Relaxed structures from a DFT study of Mn on C's site in C (Fd-3m)

They can include metastable forms and reference structures, such as a clean host or a free molecule. Learned potentials proposed many of the starting structures, and made any amorphous part.

A periodic cell (C127Mn, charge +1, atomic moments summing to 1.9 μB), relaxed in r2SCAN:
128
Lattice="7.1195 -7.1195 0 7.1195 0 7.1195 0 -7.1195 7.1195" pbc="T T T"
C 4.877 -3.984 1.336
C 3.133 -2.241 1.335
C 1.461 -0.56 1.445
C 6.544 -5.644 1.472
C 7.57 -8.479 2.247
C 3.998 -4.893 2.224
C 2.226 -3.12 2.224
C 5.757 -6.672 2.252
C 6.677 -7.564 3.122
C 4.876 -5.782 3.133
C 8.457 -5.786 3.123
C 3.115 -4.005 3.113
C 6.671 -3.985 3.132
C 1.338 -2.241 3.127
C 4.895 -2.224 3.112
C 3.132 -0.448 3.128
C 7.564 -10.234 4.003
C 5.784 -8.456 4.005
C 9.344 -8.456 4.007
C 4.003 -6.677 4.004
C 7.565 -6.675 4.007
C 2.226 -4.894 3.998
C 5.782 -4.894 4.01
C 4.004 -3.115 4.003
C 6.677 -9.343 4.894
C 4.898 -7.564 4.894
C 8.457 -7.564 4.895
C 3.133 -5.782 4.877
C 6.677 -5.784 4.895
C 10.234 -5.786 4.894
C 1.337 -3.99 4.877
C 4.895 -4.006 4.893
C 8.456 -4.007 4.894
C 3.115 -2.225 4.892
C 6.671 -2.245 4.873
C 4.876 -0.448 4.872
C 7.57 -11.99 5.759
C 5.783 -10.231 5.781
C 9.345 -10.229 5.78
C 4.008 -8.456 5.781
C 7.565 -8.454 5.783
C 11.117 -8.457 5.78
C 2.252 -6.674 5.759
C 5.787 -6.675 5.783
C 9.343 -6.675 5.784
C 4.011 -4.894 5.781
C 7.564 -4.896 5.784
C 5.782 -3.123 5.781
C 6.544 -0.586 6.533
C 1.462 -5.67 6.56
C 6.677 -11.114 6.672
C 4.898 -9.343 6.673
C 8.456 -9.341 6.672
C 3.128 -7.565 6.672
C 6.677 -7.564 6.673
C 10.233 -7.565 6.672
C 4.9 -5.785 6.672
C 8.455 -5.785 6.673
C 12.005 -5.786 6.673
C 3.133 -3.989 6.669
C 6.676 -4.008 6.673
C 10.234 -4.006 6.672
C 4.876 -2.245 6.669
C 8.457 -2.236 6.673
Mn 7.523 -13.794 7.562
C 5.757 -11.986 7.563
C 9.371 -11.99 7.562
C 4.003 -10.233 7.56
C 7.565 -10.229 7.562
C 11.123 -10.236 7.564
C 2.251 -8.478 7.562
C 5.787 -8.454 7.562
C 9.343 -8.453 7.562
C 12.877 -8.483 7.561
C 4.011 -6.674 7.562
C 7.564 -6.675 7.562
C 11.119 -6.675 7.562
C 5.786 -4.896 7.563
C 9.343 -4.896 7.562
C 7.565 -3.12 7.562
C 8.457 -11.114 8.452
C 6.676 -9.342 8.452
C 10.235 -9.343 8.451
C 4.899 -7.565 8.452
C 8.455 -7.564 8.452
C 12.005 -7.564 8.451
C 3.127 -5.785 8.453
C 6.677 -5.786 8.452
C 10.232 -5.785 8.453
C 4.898 -4.006 8.452
C 8.456 -4.008 8.453
C 6.677 -2.236 8.452
C 11.128 -12.013 9.343
C 5.782 -10.227 9.344
C 9.346 -10.231 9.343
C 12.904 -10.238 9.344
C 4.01 -8.455 9.343
C 7.564 -8.453 9.341
C 11.121 -8.456 9.343
C 5.786 -6.675 9.34
C 9.343 -6.675 9.341
C 7.564 -4.896 9.341
C 9.371 -13.795 9.366
C 7.568 -11.987 9.369
C 10.237 -11.125 10.232
C 8.456 -9.343 10.23
C 12.016 -9.345 10.232
C 6.676 -7.564 10.228
C 10.234 -7.564 10.231
C 4.898 -5.785 10.23
C 8.456 -5.784 10.229
C 6.678 -4.006 10.231
C 11.123 -13.792 11.121
C 9.346 -12.013 11.125
C 12.903 -12.014 11.119
C 7.568 -10.234 11.122
C 11.124 -10.235 11.122
C 5.782 -8.456 11.114
C 9.345 -8.456 11.119
C 7.565 -6.675 11.117
C 12.016 -11.125 12.012
C 10.236 -9.345 12.012
C 8.457 -7.563 12.002
C 6.678 -5.785 12.002
C 12.877 -13.797 12.873
C 11.121 -12.014 12.9
C 9.345 -10.238 12.9
C 7.568 -8.482 12.874

A periodic cell (C127Mn, charge -1), relaxed in r2SCAN:
128
Lattice="7.1195 -7.1195 0 7.1195 0 7.1195 0 -7.1195 7.1195" pbc="T T T"
C 4.882 -3.991 1.327
C 3.136 -2.245 1.327
C 6.563 -5.675 1.445
C 1.452 -0.563 1.447
C 7.582 -8.486 2.249
C 5.76 -6.667 2.248
C 4.003 -4.896 2.223
C 2.229 -3.122 2.223
C 6.681 -7.567 3.114
C 4.882 -5.792 3.129
C 8.458 -5.79 3.113
C 3.118 -4.009 3.11
C 6.682 -3.991 3.128
C 1.334 -2.246 3.128
C 4.9 -2.227 3.11
C 3.136 -0.445 3.128
C 7.571 -10.238 4
C 5.788 -8.457 4.002
C 9.349 -8.46 4.005
C 4.007 -6.675 4.001
C 7.567 -6.678 4
C 2.229 -4.896 3.997
C 5.785 -4.897 4.006
C 4.007 -3.118 4.001
C 6.679 -9.348 4.891
C 4.899 -7.568 4.891
C 8.459 -7.568 4.892
C 3.136 -5.792 4.874
C 6.679 -5.788 4.891
C 10.239 -5.788 4.891
C 1.334 -3.991 4.873
C 4.9 -4.009 4.892
C 8.459 -4.008 4.891
C 3.118 -2.227 4.892
C 6.683 -2.244 4.875
C 4.882 -0.444 4.873
C 7.581 -11.989 5.753
C 5.788 -10.237 5.782
C 9.349 -10.234 5.778
C 4.007 -8.456 5.782
C 7.567 -8.458 5.781
C 11.123 -8.459 5.779
C 2.252 -6.665 5.755
C 5.788 -6.678 5.781
C 9.347 -6.678 5.781
C 4.012 -4.897 5.779
C 7.567 -4.899 5.781
C 5.786 -3.123 5.78
C 1.451 -5.673 6.556
C 6.564 -0.56 6.559
C 6.681 -11.125 6.671
C 4.899 -9.347 6.67
C 8.459 -9.347 6.67
C 3.121 -7.566 6.672
C 6.679 -7.568 6.671
C 10.238 -7.568 6.67
C 4.9 -5.788 6.671
C 8.459 -5.788 6.671
C 12.016 -5.789 6.672
C 3.136 -3.992 6.674
C 6.679 -4.009 6.671
C 10.238 -4.008 6.67
C 4.882 -2.245 6.675
C 8.458 -2.23 6.673
C 9.371 -11.992 7.548
Mn 7.566 -13.797 7.562
C 5.761 -11.992 7.57
C 4.008 -10.238 7.563
C 7.567 -10.238 7.56
C 11.127 -10.238 7.558
C 2.252 -8.482 7.573
C 5.788 -8.458 7.561
C 9.347 -8.457 7.561
C 12.881 -8.483 7.551
C 4.006 -6.678 7.561
C 7.567 -6.678 7.561
C 11.127 -6.678 7.56
C 5.787 -4.898 7.561
C 9.347 -4.899 7.56
C 7.567 -3.118 7.561
C 8.458 -11.126 8.448
C 12.015 -7.566 8.45
C 3.121 -5.789 8.45
C 6.679 -9.348 8.45
C 10.239 -9.348 8.45
C 4.9 -7.568 8.45
C 8.459 -7.568 8.45
C 6.678 -5.787 8.451
C 10.238 -5.788 8.45
C 4.899 -4.008 8.452
C 8.459 -4.009 8.45
C 6.681 -2.23 8.45
C 11.127 -12.019 9.339
C 5.786 -10.233 9.342
C 9.345 -10.237 9.339
C 12.908 -10.238 9.339
C 4.012 -8.459 9.342
C 7.567 -8.458 9.34
C 11.125 -8.457 9.339
C 5.787 -6.678 9.34
C 9.347 -6.678 9.34
C 7.567 -4.898 9.34
C 9.372 -13.81 9.367
C 7.558 -11.994 9.364
C 10.237 -11.129 10.23
C 8.459 -9.348 10.23
C 12.019 -9.347 10.23
C 6.679 -7.568 10.229
C 10.238 -7.568 10.231
C 4.899 -5.787 10.23
C 8.459 -5.788 10.229
C 6.678 -4.008 10.23
C 11.128 -13.8 11.12
C 9.345 -12.019 11.121
C 12.908 -12.019 11.12
C 7.565 -10.238 11.12
C 11.126 -10.238 11.12
C 5.786 -8.459 11.116
C 9.345 -8.456 11.12
C 7.567 -6.678 11.121
C 12.019 -11.128 12.011
C 10.238 -9.347 12.011
C 8.458 -7.565 12.008
C 6.681 -5.788 12.008
C 12.88 -13.807 12.874
C 11.125 -12.019 12.901
C 9.345 -10.238 12.902
C 7.559 -8.48 12.877

A periodic cell (C127Mn, charge -3), relaxed in r2SCAN:
128
Lattice="7.1195 -7.1195 0 7.1195 0 7.1195 0 -7.1195 7.1195" pbc="T T T"
C 4.884 -3.995 1.323
C 3.136 -2.247 1.327
C 6.582 -5.708 1.422
C 1.458 -0.602 1.495
C 7.579 -8.479 2.246
C 5.772 -6.664 2.239
C 4.007 -4.901 2.22
C 2.226 -3.123 2.228
C 6.684 -7.568 3.105
C 4.882 -5.796 3.127
C 8.457 -5.794 3.11
C 3.117 -4.009 3.109
C 6.684 -3.996 3.125
C 1.338 -2.262 3.14
C 4.902 -2.231 3.11
C 3.14 -0.443 3.133
C 7.582 -10.238 4.001
C 5.788 -8.457 4.003
C 9.347 -8.463 4.007
C 4.007 -6.671 3.998
C 7.566 -6.679 3.998
C 2.228 -4.893 3.995
C 5.783 -4.897 4.003
C 4.004 -3.118 4.001
C 6.678 -9.349 4.892
C 4.894 -7.569 4.892
C 8.456 -7.564 4.894
C 3.14 -5.793 4.869
C 6.676 -5.789 4.889
C 10.237 -5.788 4.894
C 1.338 -3.975 4.862
C 4.902 -4.006 4.892
C 8.459 -4.007 4.892
C 3.117 -2.227 4.893
C 6.682 -2.241 4.877
C 4.881 -0.44 4.875
C 2.249 -6.662 5.746
C 7.579 -11.996 5.756
C 5.789 -10.236 5.782
C 9.345 -10.233 5.775
C 4.003 -8.456 5.783
C 7.567 -8.457 5.782
C 11.125 -8.454 5.782
C 5.783 -6.677 5.78
C 9.344 -6.679 5.781
C 4.008 -4.894 5.777
C 7.564 -4.897 5.78
C 5.782 -3.12 5.78
C 1.455 -5.637 6.51
C 6.58 -0.528 6.578
C 6.683 -11.136 6.671
C 4.896 -9.348 6.669
C 8.455 -9.346 6.673
C 3.105 -7.564 6.674
C 6.674 -7.568 6.671
C 10.24 -7.567 6.671
C 4.894 -5.788 6.671
C 8.458 -5.786 6.671
C 12.022 -5.79 6.673
C 3.136 -3.989 6.676
C 6.676 -4.006 6.672
C 10.237 -4.009 6.671
C 4.883 -2.242 6.678
C 8.456 -2.223 6.677
C 9.367 -11.987 7.543
C 12.892 -8.468 7.546
Mn 7.674 -13.801 7.562
C 5.774 -12.008 7.575
C 4.007 -10.239 7.567
C 7.566 -10.243 7.559
C 11.126 -10.235 7.555
C 2.248 -8.488 7.578
C 5.783 -8.46 7.561
C 9.344 -8.457 7.56
C 3.994 -6.678 7.561
C 7.563 -6.678 7.56
C 11.128 -6.678 7.56
C 5.784 -4.897 7.561
C 9.345 -4.897 7.562
C 7.566 -3.114 7.562
C 8.456 -11.132 8.445
C 6.676 -9.351 8.448
C 12.022 -7.565 8.448
C 3.106 -5.791 8.448
C 6.676 -5.789 8.45
C 8.456 -4.009 8.448
C 6.684 -2.22 8.45
C 10.237 -9.345 8.451
C 4.893 -7.567 8.451
C 8.458 -7.569 8.452
C 10.241 -5.788 8.451
C 4.896 -4.007 8.452
C 11.124 -12.019 9.339
C 5.783 -10.236 9.342
C 9.341 -10.237 9.338
C 12.909 -10.239 9.338
C 4.008 -8.462 9.345
C 7.564 -8.459 9.34
C 11.125 -8.453 9.336
C 5.784 -6.678 9.34
C 9.346 -6.676 9.341
C 7.568 -4.898 9.339
C 9.369 -13.813 9.376
C 7.552 -12.005 9.357
C 10.233 -11.128 10.23
C 8.459 -9.349 10.229
C 12.018 -9.346 10.23
C 6.676 -7.567 10.231
C 10.238 -7.568 10.228
C 4.895 -5.787 10.229
C 8.456 -5.791 10.228
C 6.679 -4.006 10.229
C 11.126 -13.804 11.124
C 9.342 -12.018 11.123
C 12.908 -12.019 11.117
C 7.561 -10.237 11.12
C 11.124 -10.237 11.12
C 5.783 -8.459 11.117
C 9.341 -8.456 11.118
C 7.566 -6.676 11.122
C 12.018 -11.13 12.01
C 10.233 -9.347 12.011
C 8.456 -7.561 12.011
C 6.684 -5.788 12.015
C 12.89 -13.811 12.882
C 11.125 -12.022 12.905
C 9.34 -10.238 12.903
C 7.552 -8.47 12.882

A periodic cell (C127Mn, charge -3, atomic moments summing to 1.2 μB), relaxed in r2SCAN:
128
Lattice="7.1195 -7.1195 0 7.1195 0 7.1195 0 -7.1195 7.1195" pbc="T T T"
C 4.88 -3.992 1.327
C 3.134 -2.245 1.329
C 6.574 -5.698 1.432
C 1.45 -0.593 1.488
C 5.766 -6.656 2.244
C 4.002 -4.895 2.224
C 2.224 -3.12 2.227
C 7.58 -8.484 2.253
C 6.678 -7.566 3.114
C 4.879 -5.794 3.131
C 8.453 -5.791 3.115
C 3.114 -4.008 3.111
C 6.681 -3.991 3.128
C 1.329 -2.252 3.14
C 4.898 -2.226 3.113
C 3.135 -0.44 3.133
C 7.576 -10.234 4.002
C 5.784 -8.453 4.006
C 9.343 -8.46 4.009
C 4.006 -6.667 4.001
C 7.564 -6.676 4.003
C 2.224 -4.89 3.997
C 5.779 -4.894 4.007
C 4.003 -3.115 4.003
C 6.676 -9.346 4.893
C 4.893 -7.564 4.892
C 8.454 -7.564 4.894
C 3.135 -5.79 4.871
C 6.673 -5.785 4.892
C 10.236 -5.786 4.892
C 1.329 -3.978 4.865
C 4.899 -4.004 4.892
C 8.455 -4.005 4.89
C 3.114 -2.223 4.894
C 6.681 -2.239 4.876
C 4.879 -0.436 4.873
C 7.58 -11.984 5.752
C 5.786 -10.235 5.785
C 9.344 -10.23 5.778
C 4 -8.452 5.786
C 7.563 -8.455 5.785
C 11.122 -8.454 5.781
C 2.243 -6.652 5.751
C 5.781 -6.674 5.784
C 9.343 -6.676 5.783
C 4.007 -4.891 5.779
C 7.562 -4.894 5.784
C 5.78 -3.117 5.781
C 1.454 -5.634 6.514
C 6.574 -0.534 6.574
C 6.679 -11.128 6.672
C 4.893 -9.345 6.671
C 8.454 -9.344 6.673
C 3.106 -7.563 6.674
C 6.675 -7.566 6.672
C 10.238 -7.566 6.672
C 4.892 -5.785 6.671
C 8.454 -5.785 6.67
C 12.018 -5.788 6.674
C 3.133 -3.985 6.676
C 6.674 -4.004 6.672
C 10.236 -4.007 6.672
C 4.88 -2.238 6.679
C 8.453 -2.222 6.675
C 9.364 -11.985 7.539
C 12.888 -8.468 7.543
Mn 7.648 -13.791 7.56
C 5.768 -12.001 7.581
C 4.004 -10.238 7.569
C 7.562 -10.238 7.562
C 11.124 -10.231 7.556
C 2.244 -8.484 7.586
C 5.782 -8.456 7.562
C 9.344 -8.454 7.562
C 3.994 -6.675 7.562
C 7.562 -6.675 7.562
C 11.127 -6.675 7.562
C 5.782 -4.894 7.562
C 9.344 -4.895 7.562
C 7.562 -3.112 7.563
C 8.453 -11.127 8.449
C 3.106 -5.787 8.45
C 6.674 -9.346 8.453
C 10.236 -9.343 8.452
C 4.892 -7.566 8.453
C 8.454 -7.564 8.454
C 12.018 -7.562 8.451
C 6.675 -5.784 8.452
C 10.238 -5.784 8.452
C 4.893 -4.004 8.453
C 8.454 -4.006 8.451
C 6.679 -2.221 8.452
C 11.12 -12.017 9.338
C 5.78 -10.233 9.344
C 9.338 -10.234 9.34
C 12.906 -10.234 9.339
C 4.007 -8.459 9.345
C 7.562 -8.455 9.341
C 11.125 -8.45 9.338
C 5.781 -6.676 9.34
C 9.343 -6.674 9.341
C 7.564 -4.894 9.339
C 9.361 -13.818 9.373
C 7.544 -12.002 9.361
C 10.231 -11.125 10.232
C 8.454 -9.345 10.234
C 12.016 -9.343 10.233
C 6.673 -7.564 10.232
C 10.235 -7.563 10.233
C 4.893 -5.785 10.232
C 8.454 -5.786 10.231
C 6.676 -4.004 10.232
C 11.125 -13.802 11.123
C 9.337 -12.019 11.123
C 12.903 -12.016 11.118
C 7.559 -10.235 11.122
C 11.122 -10.234 11.122
C 5.779 -8.456 11.118
C 9.337 -8.45 11.12
C 7.564 -6.673 11.122
C 12.016 -11.127 12.01
C 10.231 -9.344 12.012
C 8.454 -7.559 12.009
C 6.678 -5.784 12.011
C 12.886 -13.814 12.881
C 11.125 -12.02 12.906
C 9.338 -10.234 12.905
C 7.544 -8.468 12.882

A periodic cell (C127Mn, charge -2, atomic moments summing to 0.7 μB), relaxed in r2SCAN:
128
Lattice="7.1195 -7.1195 0 7.1195 0 7.1195 0 -7.1195 7.1195" pbc="T T T"
C 4.883 -3.994 1.323
C 3.134 -2.247 1.326
C 6.58 -5.699 1.427
C 1.445 -0.59 1.478
C 7.583 -8.484 2.249
C 5.769 -6.659 2.24
C 4.003 -4.897 2.221
C 2.225 -3.122 2.225
C 6.68 -7.567 3.11
C 4.882 -5.794 3.126
C 8.456 -5.791 3.11
C 3.116 -4.009 3.108
C 6.683 -3.991 3.126
C 1.329 -2.252 3.135
C 4.899 -2.226 3.109
C 3.136 -0.442 3.13
C 7.577 -10.236 4
C 5.787 -8.454 4.002
C 9.345 -8.461 4.006
C 4.007 -6.669 3.997
C 7.565 -6.678 3.999
C 2.226 -4.892 3.994
C 5.783 -4.896 4.004
C 4.006 -3.118 4
C 6.677 -9.347 4.889
C 4.894 -7.567 4.89
C 8.456 -7.566 4.892
C 3.137 -5.792 4.869
C 6.676 -5.788 4.89
C 10.238 -5.786 4.891
C 1.33 -3.98 4.865
C 4.9 -4.007 4.892
C 8.457 -4.007 4.891
C 3.117 -2.225 4.892
C 6.683 -2.241 4.876
C 4.882 -0.44 4.877
C 2.248 -6.656 5.746
C 7.582 -11.988 5.751
C 5.787 -10.235 5.782
C 9.345 -10.23 5.776
C 4.003 -8.454 5.784
C 7.564 -8.458 5.78
C 11.122 -8.457 5.78
C 5.783 -6.677 5.781
C 9.345 -6.677 5.78
C 4.009 -4.894 5.777
C 7.564 -4.897 5.78
C 5.784 -3.119 5.779
C 1.463 -5.631 6.509
C 6.58 -0.54 6.579
C 6.679 -11.129 6.67
C 4.895 -9.348 6.67
C 8.456 -9.345 6.671
C 3.108 -7.564 6.672
C 6.675 -7.567 6.67
C 10.237 -7.565 6.671
C 4.895 -5.787 6.671
C 8.457 -5.787 6.67
C 12.02 -5.789 6.673
C 3.136 -3.987 6.675
C 6.676 -4.007 6.671
C 10.237 -4.007 6.67
C 4.883 -2.242 6.677
C 8.455 -2.227 6.674
Mn 7.647 -13.784 7.549
C 9.367 -11.984 7.539
C 12.888 -8.474 7.544
C 5.769 -12.001 7.578
C 4.006 -10.239 7.567
C 7.564 -10.239 7.559
C 11.125 -10.233 7.553
C 2.245 -8.486 7.583
C 5.783 -8.457 7.56
C 9.345 -8.457 7.56
C 3.997 -6.677 7.559
C 7.564 -6.677 7.56
C 11.129 -6.677 7.561
C 5.783 -4.896 7.561
C 9.345 -4.897 7.56
C 7.564 -3.115 7.561
C 8.455 -11.127 8.447
C 6.676 -9.347 8.45
C 4.894 -7.566 8.45
C 8.457 -7.566 8.45
C 12.022 -7.564 8.449
C 3.109 -5.789 8.447
C 6.675 -5.787 8.45
C 10.237 -5.787 8.45
C 8.455 -4.008 8.45
C 10.238 -9.346 8.45
C 4.894 -4.006 8.45
C 6.68 -2.225 8.45
C 11.121 -12.019 9.338
C 5.782 -10.234 9.341
C 9.342 -10.236 9.338
C 12.907 -10.238 9.337
C 4.008 -8.459 9.342
C 7.565 -8.456 9.34
C 11.126 -8.453 9.336
C 5.783 -6.677 9.34
C 9.345 -6.677 9.34
C 7.564 -4.897 9.34
C 9.366 -13.818 9.371
C 7.548 -11.998 9.361
C 10.233 -11.128 10.23
C 8.456 -9.348 10.23
C 12.017 -9.346 10.229
C 6.676 -7.567 10.23
C 10.238 -7.567 10.229
C 4.894 -5.787 10.23
C 8.455 -5.788 10.228
C 6.677 -4.005 10.23
C 11.125 -13.804 11.123
C 9.341 -12.02 11.121
C 12.907 -12.019 11.117
C 7.56 -10.237 11.121
C 11.124 -10.236 11.121
C 5.783 -8.458 11.117
C 9.341 -8.454 11.118
C 7.564 -6.675 11.122
C 12.018 -11.128 12.01
C 10.233 -9.345 12.011
C 8.456 -7.563 12.009
C 6.679 -5.787 12.012
C 12.888 -13.814 12.882
C 11.126 -12.02 12.904
C 9.342 -10.237 12.903
C 7.55 -8.475 12.881

A periodic cell (C127Mn, atomic moments summing to 1 μB), relaxed in r2SCAN:
128
Lattice="7.1195 -7.1195 0 7.1195 0 7.1195 0 -7.1195 7.1195" pbc="T T T"
C 4.873 -3.982 1.335
C 3.138 -2.245 1.331
C 1.456 -0.558 1.435
C 6.553 -5.657 1.452
C 7.579 -8.481 2.239
C 5.757 -6.668 2.243
C 3.997 -4.894 2.225
C 2.228 -3.122 2.222
C 6.68 -7.566 3.111
C 4.879 -5.788 3.128
C 8.458 -5.79 3.114
C 3.114 -4.006 3.113
C 6.678 -3.989 3.128
C 1.335 -2.243 3.124
C 4.896 -2.224 3.112
C 3.133 -0.444 3.126
C 7.569 -10.235 4.001
C 5.788 -8.456 3.999
C 9.344 -8.457 4.004
C 4.007 -6.676 4.003
C 7.564 -6.677 3.999
C 2.228 -4.896 4
C 5.786 -4.898 4.006
C 4.005 -3.117 4.003
C 6.677 -9.346 4.891
C 4.902 -7.568 4.89
C 8.457 -7.564 4.892
C 3.137 -5.788 4.878
C 6.679 -5.788 4.894
C 10.237 -5.787 4.891
C 1.334 -3.991 4.876
C 4.899 -4.009 4.89
C 8.459 -4.01 4.89
C 3.114 -2.225 4.889
C 6.676 -2.246 4.875
C 4.88 -0.444 4.876
C 7.58 -11.99 5.763
C 5.786 -10.234 5.782
C 9.346 -10.23 5.778
C 4.01 -8.456 5.779
C 7.566 -8.455 5.78
C 11.118 -8.459 5.778
C 2.257 -6.668 5.762
C 5.788 -6.678 5.782
C 9.346 -6.676 5.782
C 4.015 -4.895 5.78
C 7.567 -4.897 5.782
C 5.784 -3.126 5.781
C 1.463 -5.671 6.562
C 6.553 -0.58 6.55
C 6.676 -11.12 6.674
C 4.898 -9.345 6.671
C 8.457 -9.343 6.671
C 3.132 -7.568 6.674
C 6.679 -7.566 6.671
C 10.236 -7.567 6.671
C 4.903 -5.788 6.672
C 8.457 -5.787 6.671
C 12.011 -5.785 6.674
C 3.138 -3.986 6.669
C 6.678 -4.012 6.673
C 10.236 -4.006 6.671
C 4.874 -2.25 6.67
C 8.462 -2.235 6.676
C 9.38 -11.984 7.55
Mn 7.543 -13.798 7.564
C 5.75 -11.98 7.575
C 4.005 -10.235 7.562
C 7.566 -10.233 7.561
C 11.126 -10.239 7.562
C 2.26 -8.485 7.573
C 5.788 -8.456 7.561
C 9.345 -8.455 7.561
C 12.871 -8.494 7.55
C 4.013 -6.676 7.564
C 7.567 -6.677 7.562
C 11.122 -6.675 7.562
C 5.786 -4.898 7.564
C 9.345 -4.897 7.56
C 7.566 -3.121 7.56
C 8.46 -11.119 8.449
C 12.008 -7.57 8.447
C 3.126 -5.785 8.45
C 6.678 -2.236 8.449
C 6.678 -9.344 8.451
C 10.237 -9.345 8.45
C 4.903 -7.567 8.452
C 8.457 -7.567 8.453
C 6.679 -5.788 8.452
C 10.234 -5.786 8.452
C 4.899 -4.008 8.455
C 8.457 -4.01 8.451
C 11.129 -12.018 9.342
C 5.784 -10.228 9.344
C 9.346 -10.233 9.341
C 12.908 -10.239 9.342
C 4.012 -8.456 9.343
C 7.566 -8.456 9.342
C 11.122 -8.456 9.343
C 5.788 -6.676 9.343
C 9.344 -6.676 9.342
C 7.566 -4.898 9.342
C 9.371 -13.807 9.359
C 7.562 -11.991 9.362
C 10.239 -11.126 10.229
C 8.458 -9.345 10.232
C 12.018 -9.347 10.23
C 6.678 -7.567 10.232
C 10.235 -7.565 10.233
C 4.9 -5.786 10.234
C 8.458 -5.786 10.232
C 6.678 -4.009 10.233
C 11.125 -13.799 11.12
C 9.347 -12.017 11.119
C 12.908 -12.018 11.125
C 7.566 -10.237 11.122
C 11.125 -10.236 11.121
C 5.783 -8.458 11.117
C 9.345 -8.456 11.122
C 7.567 -6.678 11.122
C 12.017 -11.127 12.012
C 10.237 -9.347 12.013
C 8.458 -7.564 12.011
C 6.682 -5.789 12.011
C 12.88 -13.806 12.88
C 11.123 -12.016 12.902
C 9.344 -10.239 12.9
C 7.562 -8.485 12.88
